Relaxed structures: MnSi

Films of MnSi with (001) faces were cut to different thicknesses. Each has the bulk's composition, and bare surfaces. The in-plane lattice was held at the bulk's, and all atoms relaxed.

The (001) surface of MnSi (P213), 4.5 Å film, spin-polarized, relaxed in PBEsol (GPAW):
8
Lattice="4.4835 0 0 0 4.4835 0 0 0 16.2536" pbc="T T F"
Mn 0.634 2.736 6.635
Si 1.586 0.49 6.672
Si 2.907 2.901 7.272
Mn 3.839 0.621 7.469
Mn 1.597 1.621 8.784
Si 0.666 3.824 8.982
Si 3.828 1.751 9.582
Mn 2.876 3.989 9.619

The (001) surface of MnSi (P213), 6.7 Å film, spin-polarized, relaxed in PBEsol (GPAW):
12
Lattice="4.4835 0 0 0 4.4835 0 0 0 18.4953" pbc="T T F"
Si 1.58 0.545 6.629
Mn 0.615 2.776 6.612
Si 2.909 2.979 7.341
Mn 3.828 0.671 7.466
Mn 1.626 1.675 8.76
Si 0.679 3.871 8.878
Si 3.804 1.629 9.617
Mn 2.858 3.917 9.735
Mn 0.656 2.913 11.03
Si 1.574 0.737 11.154
Mn 3.869 0.534 11.883
Si 2.904 2.787 11.866

The (001) surface of MnSi (P213), 9.0 Å film, spin-polarized, relaxed in PBEsol (GPAW):
16
Lattice="4.4835 0 0 0 4.4835 0 0 0 20.7371" pbc="T T F"
Si 1.576 0.51 6.624
Mn 0.626 2.743 6.591
Si 2.923 2.947 7.347
Mn 3.826 0.646 7.489
Mn 1.636 1.641 8.747
Si 0.682 3.815 8.862
Si 3.799 1.561 9.664
Mn 2.865 3.866 9.729
Mn 0.623 2.859 11.008
Si 1.558 0.68 11.073
Si 2.924 2.91 11.875
Mn 3.877 0.6 11.99
Mn 1.585 1.596 13.248
Si 0.681 3.779 13.39
Si 3.818 1.732 14.113
Mn 2.868 3.982 14.146
